Relaxed structures: SiSe2

In SiSe2, one Se atom in 24 was replaced by P or S. All runs used one cell of 36 atoms, in which the atoms and the lattice relaxed.

SiSe2 (C2/c), relaxed in r2SCAN+D3(BJ) (VASP):
{"group": "C2/c", "cell": {"a": 11.287, "b": 5.949, "c": 5.84, "beta": 121.15}, "sites": [["Se", "8f", 0.1237, 0.2154, 0.6237], ["Si", "4e", 0, 0, 0.75]]}

P substituting for Se in SiSe2 (C2/c), 1 in 24, spin-polarized, relaxed in r2SCAN+D3(BJ) (VASP):
36
Lattice="8.8618 4.8899 2.9161 8.8213 -4.8134 -2.9143 0.0394 9.7049 -5.8329" pbc="T T T"
Si 8.833 4.931 -7.322
Se 10.133 3.725 -5.868
Se 7.561 6.1 -5.816
Se 13.484 6.126 -5.808
Se 10.561 8.538 -5.833
Se 4.578 8.6 -5.835
Se 16.415 8.575 -5.835
Si 2.978 4.849 -4.373
Si 8.872 4.907 -4.382
Si 14.762 4.899 -4.372
Si 5.913 9.739 -4.37
Si 11.831 9.744 -4.375
Se 7.155 -1.213 -2.894
Se 4.657 1.238 -2.936
Se 10.519 1.223 -2.92
Se 1.716 3.633 -2.915
Se 7.62 3.69 -2.912
Se 13.472 3.715 -2.911
Se 4.253 6.053 -2.916
Se 10.155 6.1 -2.919
Se 16.077 6.067 -2.92
Se 7.183 8.502 -2.937
Se 13.123 8.552 -2.921
Se 10.55 10.934 -2.91
Si 5.889 0.029 -1.453
Si 11.801 0.033 -1.458
Si 2.987 4.841 -1.458
Si 14.778 4.893 -1.464
Si 8.881 4.906 -1.449
Se 7.189 1.197 0.007
Se 13.064 1.247 0.002
P 1.167 1.277 0.003
Se 4.28 3.664 0.005
Se 10.146 3.724 0.034
Se 7.577 6.103 -0.014
Si 8.845 4.927 1.489

P substituting for Se in SiSe2 (C2/c), 1 in 24, spin-polarized, relaxed in rev-vdW-DF2 (VASP):
36
Lattice="8.8905 4.763 2.9388 8.8524 -4.6865 -2.9483 0.0443 9.4517 -5.8908" pbc="T T T"
Si 8.874 4.821 -7.407
Se 10.198 3.607 -5.935
Se 7.56 5.972 -5.875
Se 13.504 5.997 -5.873
Se 10.564 8.287 -5.894
Se 16.454 8.328 -5.904
Se 4.561 8.36 -5.898
Si 2.992 4.722 -4.416
Si 8.904 4.779 -4.43
Si 14.821 4.772 -4.428
Si 5.935 9.492 -4.42
Si 11.874 9.489 -4.424
Se 4.643 1.23 -2.979
Se 10.529 1.219 -2.955
Se 13.497 3.585 -2.957
Se 16.166 5.938 -2.958
Se 10.221 5.966 -2.951
Se 7.243 8.256 -2.979
Se 13.199 8.301 -2.956
P 10.036 -3.388 -2.944
Se 7.204 -1.223 -2.924
Se 1.696 3.503 -2.948
Se 7.62 3.561 -2.947
Se 4.298 5.921 -2.941
Se 10.565 10.684 -2.945
Si 5.907 0.03 -1.474
Si 11.837 0.025 -1.478
Si 2.997 4.709 -1.472
Si 8.915 4.773 -1.467
Si 14.834 4.761 -1.493
Se 7.238 1.2 -0.002
Se 13.141 1.232 -0.007
Se 4.318 3.531 0.005
Se 10.21 3.598 0.035
Se 7.579 5.971 -0.022
Si 8.885 4.812 1.508

S substituting for Se in SiSe2 (C2/c), 1 in 24, relaxed in r2SCAN+D3(BJ) (VASP):
36
Lattice="8.8787 4.8418 2.9094 8.8802 -4.8419 -2.9132 0.0012 9.6851 -5.8248" pbc="T T T"
Si 8.864 4.841 -7.312
Se 10.183 3.684 -5.856
Se 13.521 6.043 -5.818
Se 7.61 6.052 -5.843
Se 4.623 8.517 -5.831
Se 10.554 8.485 -5.816
Se 16.457 8.455 -5.828
Si 2.97 4.84 -4.367
Si 14.81 4.843 -4.371
Si 8.901 4.864 -4.382
Si 5.918 9.695 -4.37
Si 11.846 9.686 -4.372
Se 7.206 -1.197 -2.905
Se 4.659 1.215 -2.923
Se 10.561 1.192 -2.917
Se 1.68 3.636 -2.925
Se 13.53 3.648 -2.912
Se 7.632 3.66 -2.917
Se 4.247 6.026 -2.899
Se 16.102 6.034 -2.919
Se 10.175 6.058 -2.912
Se 7.2 8.487 -2.923
Se 13.134 8.493 -2.917
Se 10.572 10.887 -2.913
Si 5.924 0.013 -1.457
Si 11.83 -0.016 -1.459
Si 2.954 4.823 -1.456
Si 14.816 4.846 -1.46
Si 8.899 4.86 -1.447
S 1.126 1.107 -0.001
Se 7.208 1.203 0.003
Se 13.121 1.189 -0.015
Se 4.205 3.598 0.002
Se 10.182 3.681 0.028
Se 7.602 6.043 0.013
Si 8.861 4.836 1.483
